La2Ni3Pd2Au2 (Fmm2)

La2Ni3Pd2Au2 was derived from La2Pt3Pd4 (Fmmm) by replacing Pt by Ni, then replacing 50% of the Pd by Au in an ordered pattern.

Method
The geometry is from r2SCAN (our DFT code, 500 eV cutoff) under symmetry constraints. Values from the hybrid HSE06 (our DFT code), PBEsol (our DFT code) and the machine-learned potential MACE-MPA-0 follow a separate relaxation.

Computing times, on virtual CPUs of a shared AMD EPYC server
Method | k-points | One run
r2SCAN (our DFT code) | 8×8×8 | 2.6 min on 1 CPU
r2SCAN (VASP) | 8×8×8 | not given
PBEsol (our DFT code) | 8×8×8 | 2 min on 1 CPU
MS-PBEl (VASP) | 8×8×8 | not given
r2SCAN (our DFT code, second run) | 8×8×8 | 1.7 min on 1 CPU
HSE06 (our DFT code) | 8×8×8 | 1.9 min on 16 CPUs
HSE12s (our DFT code) | 8×8×8 | 1.8 min on 16 CPUs
MACE-MPA-0 | n/a | under 1 s on 1 CPU
One run is the wall time to compute the 9-atom cell from scratch, at fixed geometry with those k-points, plus any analysis of its bands, orbitals and charges, which differs between methods.

A machine-learned potential finds that this structure, once disturbed, distorts and gains at least 17 meV per atom. The properties listed below are for a state with no moment on Ni. HSE06 tends to make a metal's bands too wide and its moments too large, so a GGA is often nearer to measurement. The density of states is a broadened average over interpolated bands, and can be 20% or more from the value at the Fermi level itself.

Properties
Property | r2SCAN | HSE06 | PBEsol | MACE-MPA-0
Formation energy (eV/atom) | −0.526 | −0.555 | −0.521 | −0.531
Volume per atom (Å³) | 17.68 | 17.67 | 17.11 | 18.19
Density of states within 0.4 eV of E_F (states/eV per atom) | 0.60 | 0.33 | 0.63 | n/a

It has no band gap in r2SCAN. It has none in HSE06 or HSE12s either.

Stability
At 0 K, MACE-MPA-0 finds it unstable against strain.

Structure
data_La2Ni3Pd2Au2
_symmetry_space_group_name_H-M 'Fmm2'
_symmetry_Int_Tables_number 42
_cell_length_a 5.221
_cell_length_b 13.404
_cell_length_c 9.094
_cell_angle_alpha 90
_cell_angle_beta 90
_cell_angle_gamma 90
loop_
_atom_site_label
_atom_site_fract_x
_atom_site_fract_y
_atom_site_fract_z
Au1 0 0.1617 0.1672
Pd1 0 0.3363 0.3322
La1 0 0.1298 0.4991
Ni1 0 0 0.9982
Ni2 0.2544 0 0.2525